Relaxed structures: K2SeBr6

In K2SeBr6, every Se atom was replaced by Sn, Te or Pt. Each began in the structure of K2SeBr6, and the atoms and the lattice relaxed within its symmetry.

K2SeBr6 (Fm-3m), unstable to distortion according to a learned potential, relaxed in PBE (VASP):
{"group": "Fm-3m", "cell": {"a": 10.69}, "sites": [["Br", "24e", 0, 0, 0.2432], ["K", "8c", 0.25, 0.25, 0.25], ["Se", "4a", 0, 0, 0]]}

K2SeBr6 (Fm-3m), unstable to distortion according to a learned potential, relaxed in revPBE (ABINIT):
{"group": "Fm-3m", "cell": {"a": 11.046}, "sites": [["Br", "24e", 0, 0, 0.237], ["K", "8c", 0.25, 0.25, 0.25], ["Se", "4a", 0, 0, 0]]}

K2SeBr6 (Fm-3m), unstable to distortion according to a learned potential, relaxed in vdW-DF-cx (SIESTA):
{"group": "Fm-3m", "cell": {"a": 10.41}, "sites": [["Br", "24e", 0, 0, 0.2516], ["K", "8c", 0.25, 0.25, 0.25], ["Se", "4a", 0, 0, 0]]}

K2SnBr6 (Fm-3m), unstable to distortion according to a learned potential, relaxed in PBE (VASP):
{"group": "Fm-3m", "cell": {"a": 10.849}, "sites": [["Br", "24e", 0, 0, 0.2438], ["K", "8c", 0.25, 0.25, 0.25], ["Sn", "4a", 0, 0, 0]]}

K2SnBr6 (Fm-3m), unstable to distortion according to a learned potential, relaxed in vdW-DF-cx (SIESTA):
{"group": "Fm-3m", "cell": {"a": 10.553}, "sites": [["Br", "24e", 0, 0, 0.2508], ["K", "8c", 0.25, 0.25, 0.25], ["Sn", "4a", 0, 0, 0]]}

K2TeBr6 (Fm-3m), unstable to distortion according to a learned potential, relaxed in PBE (VASP):
{"group": "Fm-3m", "cell": {"a": 10.957}, "sites": [["Br", "24e", 0, 0, 0.2491], ["K", "8c", 0.25, 0.25, 0.25], ["Te", "4a", 0, 0, 0]]}

K2TeBr6 (Fm-3m), unstable to distortion according to a learned potential, relaxed in vdW-DF-cx (SIESTA):
{"group": "Fm-3m", "cell": {"a": 10.659}, "sites": [["Br", "24e", 0, 0, 0.2567], ["K", "8c", 0.25, 0.25, 0.25], ["Te", "4a", 0, 0, 0]]}

K2PtBr6 (Fm-3m), relaxed in PBE (VASP):
{"group": "Fm-3m", "cell": {"a": 10.569}, "sites": [["Br", "24e", 0, 0, 0.2366], ["K", "8c", 0.25, 0.25, 0.25], ["Pt", "4a", 0, 0, 0]]}

K2PtBr6 (Fm-3m), relaxed in revPBE (ABINIT):
{"group": "Fm-3m", "cell": {"a": 10.922}, "sites": [["Br", "24e", 0, 0, 0.2307], ["K", "8c", 0.25, 0.25, 0.25], ["Pt", "4a", 0, 0, 0]]}

K2PtBr6 (Fm-3m), relaxed in vdW-DF-cx (SIESTA):
{"group": "Fm-3m", "cell": {"a": 10.244}, "sites": [["Br", "24e", 0, 0, 0.2436], ["K", "8c", 0.25, 0.25, 0.25], ["Pt", "4a", 0, 0, 0]]}

K2SnBr6 (Fm-3m), held on the lattice of K2SeBr6, relaxed in PBE (VASP):
{"group": "Fm-3m", "cell": {"a": 10.69}, "sites": [["Br", "24e", 0, 0, 0.2467], ["K", "8c", 0.25, 0.25, 0.25], ["Sn", "4a", 0, 0, 0]]}

K2SnBr6 (Fm-3m), held on the lattice of K2SeBr6, relaxed in vdW-DF-cx (SIESTA):
{"group": "Fm-3m", "cell": {"a": 10.41}, "sites": [["Br", "24e", 0, 0, 0.2532], ["K", "8c", 0.25, 0.25, 0.25], ["Sn", "4a", 0, 0, 0]]}
